Relaxed structures: Ga2O3

One point defect at a time was put into Ga2O3: O vacancy (site 2 of 3); Ga vacancy (4-fold site). The perfect cell has 30 atoms. Its lattice was held, and the atoms relaxed.

A neutral O vacancy (site 2 of 3) in Ga2O3 (C2/m), 30-atom cell, relaxed in PBEsol (VASP):
29
Lattice="-1.3815 -3.0502 5.6471 -4.7594 -1.5251 -5.6501 6.1409 -4.5753 0.003" pbc="T T T"
O 0.996 -4.57 -4.227
Ga -3.268 -3.07 -3.903
O -1.358 -3.046 -3.167
O 2.794 -6.058 -2.482
O -3.405 -4.577 -2.479
Ga -1.52 -4.561 -1.743
Ga -1.518 -1.63 -1.673
O 0.416 -7.61 -1.483
O 0.411 -4.573 -1.483
Ga 1.415 -6.084 -1.192
Ga -4.761 -4.58 -1.191
Ga 1.411 -3.063 -1.165
O 4.347 -4.573 -0.679
O -1.873 -6.088 -0.596
O -1.891 -3.088 -0.552
O 1.876 -6.078 0.592
O -4.294 -4.592 0.591
O 1.931 -3.051 0.595
Ga -1.372 -6.069 1.188
Ga 4.774 -4.592 1.151
O -0.414 -4.527 1.449
Ga -1.676 -3.051 1.382
O -0.421 -1.566 1.425
Ga 1.539 -7.623 1.731
Ga 1.493 -4.552 1.752
O 3.412 -4.572 2.459
O 1.403 -6.137 3.164
Ga 3.255 -6.032 3.901
O -0.973 -4.595 4.166

A neutral Ga vacancy (4-fold site) in Ga2O3 (C2/m), 30-atom cell, spin-polarized, relaxed in PBEsol (VASP):
29
Lattice="-1.3815 -3.0502 5.6471 -4.7594 -1.5251 -5.6501 6.1409 -4.5753 0.003" pbc="T T T"
O 0.992 -4.582 -4.178
Ga -3.234 -3.069 -3.875
O -1.352 -3.048 -3.22
O 2.708 -6.138 -2.458
O -3.379 -4.563 -2.45
Ga -1.501 -4.577 -1.773
Ga -1.518 -1.488 -1.819
O 0.408 -7.615 -1.538
O 0.389 -4.565 -1.394
Ga 1.386 -6.097 -1.157
Ga -4.767 -4.571 -1.222
Ga 1.398 -3.052 -1.13
O -1.915 -3.018 -0.689
O -1.826 -6.102 -0.611
O 4.28 -4.578 -0.568
O 1.839 -6.09 0.613
O -4.34 -4.594 0.57
O 1.905 -3.059 0.621
Ga -1.362 -6.061 1.168
Ga 4.771 -4.629 1.199
O -0.372 -4.551 1.532
O -0.364 -1.563 1.455
Ga 1.553 -7.628 1.745
Ga 1.526 -4.57 1.792
O 3.409 -4.57 2.481
O -2.832 -3.044 2.569
O 1.332 -6.075 3.207
Ga 3.228 -6.121 3.865
O -0.968 -4.591 4.107
